Relaxed structures from a DFT study of B on O's site in WO3 (P21/c)

They can include metastable forms and reference structures, such as a clean host or a free molecule. Learned potentials proposed many of the starting structures, and made any amorphous part.

A periodic cell (BO47W16, charge +5), relaxed in HSE06:
64
Lattice="0 -10.3897 0 10.5708 0 0.0118 5.0934 -5.1948 7.7434" pbc="T T T"
O 6.58 -3.335 0.069
W 1.262 -9.096 1.528
W 6.594 -9.091 1.607
O 7.774 -5.234 1.637
W 1.321 -3.89 1.605
O 2.454 -10.388 1.743
O 7.775 -10.434 1.739
O 10.401 -10.152 1.725
O 2.504 -5.246 1.708
O 5.109 -4.989 1.725
O 5.082 -10.213 1.773
O 10.4 -5.036 1.77
O 7.986 -7.821 1.967
O 5.34 -7.59 2.024
W 6.558 -4.005 1.988
O 2.702 -2.611 1.988
O 10.653 -2.388 2.031
W 3.984 -11.682 2.214
W 9.214 -11.72 2.2
O 2.64 -7.878 2.241
W 3.878 -6.564 2.205
W 9.301 -6.521 2.178
O 7.98 -2.655 2.198
O 10.698 -7.665 2.273
O 5.375 -2.417 2.261
O 6.502 -9.203 3.807
O 11.822 -4.012 3.815
O 3.797 -11.407 3.939
O 9.251 -11.381 3.913
O 3.941 -6.162 3.902
O 9.087 -6.217 3.879
O 6.589 -4.282 3.862
O 4.942 -13.274 5.517
O 7.535 -12.74 5.51
W 6.35 -8.94 5.505
O 10.202 -8.123 5.493
W 11.549 -3.931 5.523
O 10.146 -13.222 5.59
O 4.908 -7.909 5.575
O 7.588 -7.522 5.641
O 12.874 -7.518 5.579
W 6.625 -3.953 5.628
O 12.645 -12.488 5.708
B 12.08 -11.274 5.822
O 10.697 -5.512 5.813
O 10.832 -10.718 5.941
O 5.376 -10.58 5.895
O 13.017 -10.244 5.868
O 8.021 -10.109 5.916
O 13.329 -4.824 5.926
W 4.078 -11.797 5.952
W 8.949 -11.607 5.989
W 9.09 -6.547 5.999
W 14.413 -6.239 6.04
O 8.103 -4.924 6.031
W 11.758 -8.748 6.11
O 5.457 -5.366 6.06
O 11.635 -14.088 7.617
O 6.424 -13.878 7.575
O 6.371 -8.856 7.622
O 8.984 -11.873 7.696
O 14.488 -11.93 7.685
O 9.183 -6.742 7.704
O 14.287 -6.621 7.72

A periodic cell (BO47W16, charge +5), relaxed in DD-RSH-CAM:
64
Lattice="0 -10.3897 0 10.5708 0 0.0118 5.0934 -5.1948 7.7434" pbc="T T T"
O 6.569 -3.414 0.071
W 1.267 -9.114 1.532
W 6.603 -9.089 1.613
W 1.326 -3.89 1.613
O 7.826 -5.175 1.695
O 7.829 -10.371 1.8
O 2.512 -10.333 1.78
O 5.138 -10.257 1.82
O 10.463 -10.209 1.768
O 2.561 -5.182 1.773
O 10.454 -5.087 1.813
O 5.17 -5.045 1.77
O 7.935 -7.76 1.917
O 2.646 -2.547 1.941
O 5.282 -7.64 1.982
W 6.563 -4.006 1.998
O 10.593 -2.444 1.983
W 3.983 -11.685 2.205
W 9.207 -11.728 2.201
O 2.582 -7.818 2.188
O 10.643 -7.718 2.217
W 3.87 -6.571 2.203
W 9.3 -6.525 2.173
O 7.923 -2.59 2.153
O 5.315 -2.471 2.204
O 6.488 -9.129 3.823
O 11.798 -3.945 3.833
O 3.798 -11.473 3.923
O 9.263 -11.454 3.91
O 9.087 -6.281 3.867
O 3.937 -6.239 3.899
O 6.588 -4.196 3.867
W 6.351 -8.935 5.513
O 10.234 -8.102 5.516
W 11.544 -3.922 5.527
O 4.962 -13.241 5.568
O 10.163 -13.205 5.649
O 7.56 -12.759 5.579
O 4.949 -7.879 5.637
O 12.9 -7.548 5.635
W 6.627 -3.948 5.632
O 12.643 -12.481 5.73
O 7.628 -7.562 5.696
B 12.071 -11.271 5.791
O 5.341 -10.548 5.847
O 12.999 -10.251 5.803
O 10.672 -5.484 5.769
W 4.072 -11.781 5.946
O 10.832 -10.72 5.92
O 8.01 -10.138 5.86
O 13.307 -4.843 5.879
W 8.957 -11.604 5.995
W 9.097 -6.546 5.995
W 14.406 -6.229 6.035
O 5.427 -5.336 5.999
O 8.072 -4.957 5.98
W 11.762 -8.766 6.12
O 11.645 -14.154 7.632
O 6.417 -13.954 7.579
O 6.38 -8.932 7.638
O 14.476 -11.867 7.666
O 8.981 -11.801 7.695
O 9.2 -6.685 7.687
O 14.285 -6.546 7.712
